Relaxed structures: TaSnS4

Biaxial strain was applied to a sheet of TaSnS4 in its plane. Positive strain is tensile. Only the atoms relaxed in the strained cells.

A sheet of TaSnS4, +1% biaxial strain in its plane, relaxed in PBEsol (VASP):
6
Lattice="6.4959 0 0 0 3.5394 0 0 0 15.9862" pbc="T T F"
S 2.241 0 6.58
S 5.238 1.77 6.572
Sn 0 0 7.993
Ta 3.248 1.77 7.993
S 4.255 0 9.406
S 1.258 1.77 9.414

A sheet of TaSnS4, +1% biaxial strain in its plane, relaxed in PBE (Quantum ESPRESSO):
6
Lattice="6.5912 0 0 0 3.611 0 0 0 15.9862" pbc="T T F"
S 2.288 0 6.582
S 5.297 1.805 6.57
Sn 0 0 7.993
Ta 3.296 1.805 7.993
S 4.303 0 9.404
S 1.294 1.805 9.416

A sheet of TaSnS4, +2% biaxial strain in its plane, relaxed in PBEsol (VASP):
6
Lattice="6.5602 0 0 0 3.5745 0 0 0 15.9862" pbc="T T F"
S 2.269 0 6.595
S 5.282 1.787 6.588
Sn 0 0 7.993
Ta 3.28 1.787 7.993
S 4.291 0 9.392
S 1.278 1.787 9.398

A sheet of TaSnS4, +2% biaxial strain in its plane, relaxed in PBE (Quantum ESPRESSO):
6
Lattice="6.6564 0 0 0 3.6467 0 0 0 15.9862" pbc="T T F"
S 2.318 0 6.595
S 5.341 1.823 6.587
Sn 0 0 7.993
Ta 3.328 1.823 7.993
S 4.339 0 9.391
S 1.315 1.823 9.399

A sheet of TaSnS4, +3% biaxial strain in its plane, relaxed in PBEsol (VASP):
6
Lattice="6.6245 0 0 0 3.6095 0 0 0 15.9862" pbc="T T F"
S 2.297 0 6.609
S 5.326 1.805 6.605
Sn 0 0 7.993
Ta 3.312 1.805 7.993
S 4.327 0 9.377
S 1.299 1.805 9.381

A sheet of TaSnS4, +3% biaxial strain in its plane, relaxed in PBE (Quantum ESPRESSO):
6
Lattice="6.7217 0 0 0 3.6825 0 0 0 15.9862" pbc="T T F"
S 2.347 0 6.608
S 5.387 1.841 6.604
Sn 0 0 7.993
Ta 3.361 1.841 7.993
S 4.374 0 9.378
S 1.334 1.841 9.382
